BaSrNiO4 (Cmcm)

This crystal was derived from Ba2NiO4 (I4/mmm) by replacing 50% of the Ba by Sr in an ordered pattern.

Method
The geometry is from PBEsol (VASP, 520 eV cutoff) under symmetry constraints. Single-point runs followed with the hybrid HSE06 (VASP) and r2SCAN (VASP). Values from the machine-learned potential PET-OMat-S follow a separate relaxation.

Computing times, on virtual CPUs of a shared Intel Xeon server
Method | k-points | One run
PBEsol (VASP) | 6×5×6 | not given
r2SCAN-L (VASP) | 6×5×6 | not given
r2SCAN (VASP) | 6×5×6 | not given
HSE06 (VASP) | 3×3×3 | not given
PET-OMat-S | n/a | under 1 s on 1 CPU
PBEsol+DMFT (w2dynamics) | 8×6×8 | 10 min on 8 CPUs
One run is the wall time to compute the 14-atom cell from scratch, at fixed geometry with those k-points, plus any analysis of its bands, orbitals and charges, which differs between methods. DMFT's k-points and times are for primitive cells, which can have fewer atoms, and one run covers its bands and all the iterations of its loop.

The density of states is a broadened average over interpolated bands, and can be 20% or more from the value at the Fermi level itself. The spins were started parallel, and another order may lie lower.

Structure
data_BaSrNiO4
_symmetry_space_group_name_H-M 'Cmcm'
_symmetry_Int_Tables_number 63
_cell_length_a 5.454
_cell_length_b 12.534
_cell_length_c 5.462
_cell_angle_alpha 90
_cell_angle_beta 90
_cell_angle_gamma 90
loop_
_atom_site_label
_atom_site_fract_x
_atom_site_fract_y
_atom_site_fract_z
O1 0.25 0.25 0
O2 0 0.094 0.75
O3 0 0.6024 0.25
Ni1 0 0.2475 0.75
Sr1 0 0.1132 0.25
Ba1 0 0.3955 0.25

Properties
Property | Method and value
Formation energy (eV/atom) | PBEsol gives −2.004
Spin moment per atom (μB) | PBEsol gives 0.08, HSE06 gives 0.01, r2SCAN gives 0.00
Volume per atom (Å³) | PBEsol gives 13.33, PET-OMat-S gives 14.50
Bulk modulus (GPa) | PET-OMat-S gives 88
Density of states within 0.4 eV of E_F (states/eV per atom) | PBEsol gives 0.93, r2SCAN gives 0.69

It has no band gap in PBEsol, and the states at the Fermi level are mainly O p and Ni d. Dynamical mean-field theory (PBEsol+DMFT in w2dynamics; U = 8.9 eV and J = 0.93 eV on Ni d; a static U of 8 eV on O p) describes the paramagnet at 600 K. Such results depend on U and J, and some true Mott insulators stay metals. The paramagnet is a semimetal, or has a gap too narrow to survive at this temperature. It has no large unscreened d moment.

Stability
At 0 K, PET-OMat-S finds no imaginary vibration in a supercell of 56 atoms. Its PBEsol energy of mixing from Ba2NiO4 and Sr2NiO4 in the I4/mmm structure is +10 meV/atom.